Relaxed structures: AuZn

In AuZn, every Zn atom was replaced by Mg, Mn, Y or Cd. Each began in the structure of AuZn, and the atoms and the lattice relaxed within its symmetry.

AuCd (Pm-3m), held on the lattice of AuZn, relaxed in PBEsol (VASP):
{"group": "Pm-3m", "cell": {"a": 3.13}, "sites": [["Au", "1a", 0, 0, 0], ["Cd", "1b", 0.5, 0.5, 0.5]]}
